Magnetic moments of Co3Ni20P6 (Fm-3m)

The starting structure is that of Mn3Ni20P6 (Fm-3m), with Mn replaced by Co.

Method
VASP relaxed the atoms and the lattice in PBE, with PBE PAW potentials (P, Co, Ni_pv), a 520 eV cutoff, Gaussian smearing of 0.1 eV and 4×4×4 k-points along the computed cell's own vectors. The spins are collinear and spin–orbit coupling is left out, so no moment has an orbital part. An atom's moment is the part within a sphere round it, so the atoms' moments needn't add up to the cell's. In a test, such moments on V to Ni lay typically 0.2 to 0.4 μB from measured ordered moments. In a test, a search of spin orders like the one below ended with antiparallel spins for three in four known antiferromagnets, and with parallel ones for seven in eight ferromagnets.

Computing times, on virtual CPUs of a shared server
Method | k-points | Work | Runs | Total CPU time
PBE (VASP) | 4×4×4 | 1 cell of 29 atoms, relaxed | 4 | 5 h
A total includes any relaxation, mostly from another method's geometry, and further runs for band edges, spin states, other properties or references, whose cells and meshes can differ.

The PBE formation energy is against the pure elements, each relaxed by the same method, and has no fitted corrections. In a test on known compounds, such values lay typically 0.05 eV per atom from measured enthalpies, and over 0.18 in one case of ten. It doesn't show whether the crystal is stable against other compounds.

Results
Net spin moment of the 29-atom cell: PBE gives 7.53 μB
Formation energy: PBE gives −0.273 eV/atom
Volume: PBE gives 11.38 Å³ per atom

In PBE the state given has parallel spins, and no gap or one of under 0.1 eV. Its spins started with sizes of 2.5 μB on Co and 1.5 μB on Ni. The crystal was first relaxed from a start with parallel spins, and two other patterns of signs were then tried at that geometry. The first state is the one given. The nearest other had antiparallel spins that don't cancel, with a net moment of 2.26 μB for this cell, and lay 19 meV per atom of Co above it. An order that wasn't tried may lie lower. The relaxation kept the symmetry of the atoms and their starting spins. Any distortions of under 0.02 Å were then averaged out.

Structure
The crystal is cubic, Fm-3m (No. 225), with a = 10.969 Å. These and the sites are of the conventional cell, and the computed one has 29 atoms.

Element | Site | Position | Spin moment in PBE (μB)
P | 24e | 0, 0, 0.2663 | 0.01
Co | 8c | 1/4, 1/4, 1/4 | 2.06
Co | 4a | 0, 0, 0 | 1.70
Ni | 32f | 0.1202, 0.1202, 0.3798 | 0.07
Ni | 48h | 0, 0.1733, 0.1733 | 0.12